Cd3Zn2Se4Te (R3m)

The starting structure is that of CdSe (F-43m), with 1/5 of the Se replaced by Te and 2/5 of the Cd replaced by Zn in one ordered arrangement.

Method
Structure relaxed by r2SCAN in a DFT program. Relaxed separately: the hybrid HSE06, PBEsol and the hybrid HISS+SOC.

Computing times, on virtual CPUs of a shared AMD EPYC server
Method | k-points | One run
r2SCAN | 7×7×7 | 2.6 min on 2 CPUs
PBEsol | 7×7×7 | 2 min on 1 CPU
r2SCAN+rVV10 | 7×7×7 | 60 s on 2 CPUs
HSE06 | 4×4×4 | 64 s on 4 CPUs
HISS+SOC | 4×4×4 | 3.2 min on 16 CPUs
One run is the wall time to compute the 10-atom cell from scratch, at fixed geometry with those k-points, plus any analysis of its bands, orbitals and charges, which differs between methods. Semilocal runs correct the energies, forces and stresses of HSE06 and HISS+SOC for a coarse k-mesh, and a single run's time leaves them out.

HISS is a doubly range-separated hybrid on PBE, with exact exchange only at middle range. The HSE06 k-mesh is coarse, which can put its gap about 0.1 eV off.

Properties
Property | r2SCAN | HSE06 | PBEsol | HISS+SOC
Band gap (eV) | 0.31 | 0.74 | 0.00 | 0.74
Formation energy (eV/atom) | −0.699 | −0.723 | −0.519 | n/a
Volume per atom (Å³) | 27.52 | 27.80 | 26.88 | 27.27
Bulk modulus (GPa) | 52 | n/a | 52 | n/a
Harmonic-mean electron mass (m_e) | 0.087 | 0.109 | n/a | 0.124
Harmonic-mean hole mass (m_e) | 0.27 | 0.32 | n/a | 0.29
Shear modulus (GPa) | 18 | n/a | 18 | n/a
Debye temperature from elasticity (K) | 202 | n/a | 198 | n/a

In r2SCAN the valence edge is mainly Te p; the conduction edge is mainly Cd s, Zn s and Se s.

Stability
At 0 K, PBEsol finds no imaginary vibration at the zone centre.

Structure
data_Cd3Zn2Se4Te
_symmetry_space_group_name_H-M 'R3m'
_symmetry_Int_Tables_number 160
_cell_length_a 4.25
_cell_length_b 4.25
_cell_length_c 52.789
_cell_angle_alpha 90
_cell_angle_beta 90
_cell_angle_gamma 120
loop_
_atom_site_label
_atom_site_fract_x
_atom_site_fract_y
_atom_site_fract_z
Zn1 0 0 0.9992
Zn2 0 0 0.606
Se1 0 0 0.3459
Se2 0 0 0.7478
Se3 0 0 0.1494
Se4 0 0 0.9527
Cd1 0 0 0.3961
Cd2 0 0 0.7978
Cd3 0 0 0.1991
Te1 0 0 0.5561